Relaxed structures: NaCdSb

The amount of Te in NaCdSb was varied, by putting it in place of one Sb atom in cells of 24 and 12 atoms. In each cell the atoms and the lattice relaxed.

NaCdSb (Pnma), relaxed in r2SCAN (VASP):
{"group": "Pnma", "cell": {"a": 7.98, "b": 4.75, "c": 8.514}, "sites": [["Cd", "4c", 0.1505, 0.25, 0.5782], ["Na", "4c", 0.0134, 0.25, 0.1808], ["Sb", "4c", 0.2232, 0.75, 0.396]]}

NaCdSb (Pnma), relaxed in rSCAN (VASP):
{"group": "Pnma", "cell": {"a": 8.017, "b": 4.762, "c": 8.512}, "sites": [["Cd", "4c", 0.1501, 0.25, 0.5785], ["Na", "4c", 0.0115, 0.25, 0.1796], ["Sb", "4c", 0.2222, 0.75, 0.3963]]}

NaCdSb (Pnma), relaxed in PBEsol+D3 (SIESTA):
{"group": "Pnma", "cell": {"a": 7.749, "b": 4.676, "c": 8.492}, "sites": [["Cd", "4c", 0.1491, 0.25, 0.5736], ["Na", "4c", 0.0163, 0.25, 0.1801], ["Sb", "4c", 0.2307, 0.75, 0.3926]]}

Te substituting for Sb in NaCdSb (Pnma), 12.5% Te, relaxed in r2SCAN (VASP):
24
Lattice="-7.8731 4.7315 -0.015 7.8731 4.7315 0.015 -0.0158 4.7315 -8.7193" pbc="T T T"
Cd 2.422 8.28 -8.053
Cd -5.123 8.28 -8.009
Sb -2.124 8.28 -7.821
Te 5.739 8.28 -7.801
Na 0.12 5.867 -7.091
Na 0.12 10.693 -7.091
Na -3.812 5.91 -5.951
Na 4.061 5.919 -5.936
Sb -6.08 8.28 -5.273
Sb 1.832 8.28 -5.252
Cd -1.165 8.28 -5.078
Cd -1.139 3.549 -4.926
Cd 1.23 5.914 -3.662
Cd 1.23 10.646 -3.662
Sb -1.777 5.948 -3.463
Sb 6.097 5.88 -3.448
Na -4.078 8.28 -2.794
Na 3.827 8.28 -2.824
Na -0.15 3.549 -1.613
Na -0.114 8.28 -1.586
Sb -5.73 5.898 -0.903
Sb 2.143 5.931 -0.888
Cd -2.796 5.83 -0.76
Cd 5.077 5.999 -0.746

Te substituting for Sb in NaCdSb (Pnma), 12.5% Te, relaxed in PBEsol (VASP):
24
Lattice="-7.8021 4.7091 -0.0122 7.8021 4.7091 0.0122 -0.0127 4.7091 -8.6399" pbc="T T T"
Cd 2.442 8.241 -7.974
Cd -5.081 8.241 -7.945
Sb -2.114 8.241 -7.746
Te 5.665 8.241 -7.731
Na 0.112 5.859 -7.029
Na 0.112 10.622 -7.029
Na -3.788 5.89 -5.901
Na 4.014 5.883 -5.889
Sb -6.037 8.241 -5.23
Sb 1.802 8.241 -5.2
Cd -1.164 8.241 -5.025
Cd -1.143 3.532 -4.896
Cd 1.227 5.881 -3.631
Cd 1.227 10.601 -3.631
Sb -1.748 5.918 -3.429
Sb 6.055 5.854 -3.416
Na -4.034 8.241 -2.754
Na 3.803 8.241 -2.791
Na -0.135 3.532 -1.596
Na -0.106 8.241 -1.583
Sb -5.672 5.873 -0.892
Sb 2.13 5.899 -0.88
Cd -2.76 5.81 -0.746
Cd 5.042 5.963 -0.734

Te substituting for Sb in NaCdSb (Pnma), 12.5% Te, relaxed in PBEsol+D3 (SIESTA):
24
Lattice="-7.6032 4.6622 -0.0113 7.6032 4.6622 0.0113 -0.0112 4.6622 -8.6956" pbc="T T T"
Cd -4.937 8.159 -8.009
Cd 2.39 8.159 -8.035
Sb -1.976 8.159 -7.784
Te 5.539 8.159 -7.789
Na 0.131 5.784 -7.069
Na 0.131 10.534 -7.069
Na 3.932 5.795 -5.929
Na -3.671 5.86 -5.941
Sb -5.85 8.159 -5.274
Sb 1.853 8.159 -5.242
Cd -1.088 8.159 -5.039
Cd -1.148 3.497 -4.926
Cd 1.193 5.83 -3.671
Cd 1.193 10.488 -3.671
Sb 5.838 5.792 -3.437
Sb -1.765 5.864 -3.448
Na -3.95 8.159 -2.752
Na 3.681 8.159 -2.778
Na -0.141 3.497 -1.627
Na -0.133 8.159 -1.603
Sb -5.593 5.809 -0.904
Sb 2.01 5.846 -0.893
Cd -2.69 5.74 -0.735
Cd 4.913 5.916 -0.723

Te substituting for Sb in NaCdSb (Pnma), 25% Te, relaxed in r2SCAN (VASP):
12
Lattice="0 -4.697 0 -7.8365 0 -0.0458 -0.0478 0 -8.9011" pbc="T T T"
Cd -5.418 -1.174 -8.231
Te -2.12 -1.174 -7.974
Na -7.725 -3.523 -7.235
Na -3.762 -3.523 -6.09
Sb -5.97 -1.174 -5.4
Cd -1.097 -1.174 -5.072
Cd -6.612 -3.523 -3.776
Sb -1.78 -3.523 -3.541
Na -4.053 -1.174 -2.921
Na -0.191 -1.174 -1.633
Sb -5.741 -3.523 -0.949
Cd -2.836 -3.523 -0.859

Te substituting for Sb in NaCdSb (Pnma), 25% Te, relaxed in PBEsol (VASP):
12
Lattice="0 -4.7172 0 -7.7519 0 -0.0423 -0.0441 0 -8.7502" pbc="T T T"
Cd -5.316 -1.179 -8.102
Te -2.127 -1.179 -7.854
Na -7.666 -3.538 -7.109
Na -3.741 -3.538 -5.991
Sb -5.934 -1.179 -5.307
Cd -1.125 -1.179 -4.994
Cd -6.519 -3.538 -3.715
Sb -1.733 -3.538 -3.472
Na -3.986 -1.179 -2.845
Na -0.158 -1.179 -1.627
Sb -5.679 -3.538 -0.921
Cd -2.793 -3.538 -0.818

Te substituting for Sb in NaCdSb (Pnma), 25% Te, relaxed in rSCAN (VASP):
12
Lattice="0 -4.725 0 -7.8711 0 -0.0526 -0.0558 0 -8.8866" pbc="T T T"
Cd -5.448 -1.181 -8.225
Te -2.152 -1.181 -7.965
Na -7.789 -3.544 -7.248
Na -3.776 -3.544 -6.073
Sb -6.013 -1.181 -5.396
Cd -1.107 -1.181 -5.059
Cd -6.643 -3.544 -3.776
Sb -1.774 -3.544 -3.526
Na -4.058 -1.181 -2.939
Na -0.179 -1.181 -1.623
Sb -5.763 -3.544 -0.951
Cd -2.859 -3.544 -0.855

Te substituting for Sb in NaCdSb (Pnma), 25% Te, relaxed in PBEsol+D3 (SIESTA):
12
Lattice="0 -4.6756 0 -7.5368 0 -0.0278 -0.026 0 -8.8122" pbc="T T T"
Cd -5.144 -1.169 -8.154
Te -2.001 -1.169 -7.905
Na -7.41 -3.507 -7.135
Na -3.616 -3.507 -6.041
Sb -5.697 -1.169 -5.344
Cd -1.079 -1.169 -5.021
Cd -6.322 -3.507 -3.74
Sb -1.749 -3.507 -3.503
Na -3.902 -1.169 -2.819
Na -0.166 -1.169 -1.658
Sb -5.587 -3.507 -0.917
Cd -2.703 -3.507 -0.803
